Relaxed structures: Rh2Co

The outermost plane of Rh on both faces of a (0001) film of Rh2Co was replaced by Ru, Ag or Ir. The film has 6 atoms in its cell. They relaxed, at the in-plane lattice that an earlier step gave it.

A (0001) film of Rh2Co, about 13 Å thick ({111} on the underlying cubic axes), spin-polarized, relaxed in PBEsol:
6
Lattice="2.6329 0 0 -1.3165 2.2802 0 0 0 23.4545" pbc="T T F"
Rh 1.316 0.76 6.54
Rh 0 0 8.723
Co 0 1.52 10.775
Co 1.316 0.76 12.679
Rh 0 0 14.731
Rh 0 1.52 16.915

A (0001) film of Rh2Co, about 13 Å thick ({111} on the underlying cubic axes), spin-polarized, relaxed in r2SCAN (doubtful):
6
Lattice="2.6329 0 0 -1.3165 2.2802 0 0 0 23.4545" pbc="T T F"
Rh 1.316 0.76 6.452
Rh 0 0 8.668
Co 0 1.52 10.745
Co 1.316 0.76 12.71
Rh 0 0 14.787
Rh 0 1.52 17.002

A (0001) film of Rh2Co, about 13 Å thick ({111} on the underlying cubic axes), with Ru for the outermost Rh, spin-polarized, relaxed in PBEsol:
6
Lattice="2.6329 0 0 -1.3165 2.2802 0 0 0 23.3746" pbc="T T F"
Ru 1.316 0.76 6.521
Rh 0 0 8.648
Co 0 1.52 10.748
Co 1.316 0.76 12.626
Rh 0 0 14.726
Ru 0 1.52 16.854

A (0001) film of Rh2Co, about 13 Å thick ({111} on the underlying cubic axes), with Ru for the outermost Rh, spin-polarized, relaxed in r2SCAN:
6
Lattice="2.6329 0 0 -1.3165 2.2802 0 0 0 23.3746" pbc="T T F"
Ru 1.316 0.76 6.45
Rh 0 0 8.608
Co 0 1.52 10.72
Co 1.316 0.76 12.654
Rh 0 0 14.766
Ru 0 1.52 16.924

A (0001) film of Rh2Co, about 13 Å thick ({111} on the underlying cubic axes), with Ag for the outermost Rh, spin-polarized, relaxed in PBEsol:
6
Lattice="2.6329 0 0 -1.3165 2.2802 0 0 0 23.3746" pbc="T T F"
Ag 1.316 0.76 6.271
Rh 0 0 8.695
Co 0 1.52 10.726
Co 1.316 0.76 12.649
Rh 0 0 14.679
Ag 0 1.52 17.103

A (0001) film of Rh2Co, about 13 Å thick ({111} on the underlying cubic axes), with Ag for the outermost Rh, spin-polarized, relaxed in r2SCAN:
6
Lattice="2.6329 0 0 -1.3165 2.2802 0 0 0 23.3746" pbc="T T F"
Ag 1.316 0.76 6.166
Rh 0 0 8.655
Co 0 1.52 10.691
Co 1.316 0.76 12.683
Rh 0 0 14.719
Ag 0 1.52 17.209

A (0001) film of Rh2Co, about 13 Å thick ({111} on the underlying cubic axes), with Ir for the outermost Rh, spin-polarized, relaxed in PBEsol:
6
Lattice="2.6329 0 0 -1.3165 2.2802 0 0 0 23.3746" pbc="T T F"
Ir 1.316 0.76 6.471
Rh 0 0 8.67
Co 0 1.52 10.741
Co 1.316 0.76 12.634
Rh 0 0 14.705
Ir 0 1.52 16.904

A (0001) film of Rh2Co, about 13 Å thick ({111} on the underlying cubic axes), with Ir for the outermost Rh, spin-polarized, relaxed in r2SCAN:
6
Lattice="2.6329 0 0 -1.3165 2.2802 0 0 0 23.3746" pbc="T T F"
Ir 1.316 0.76 6.401
Rh 0 0 8.623
Co 0 1.52 10.709
Co 1.316 0.76 12.665
Rh 0 0 14.752
Ir 0 1.52 16.973
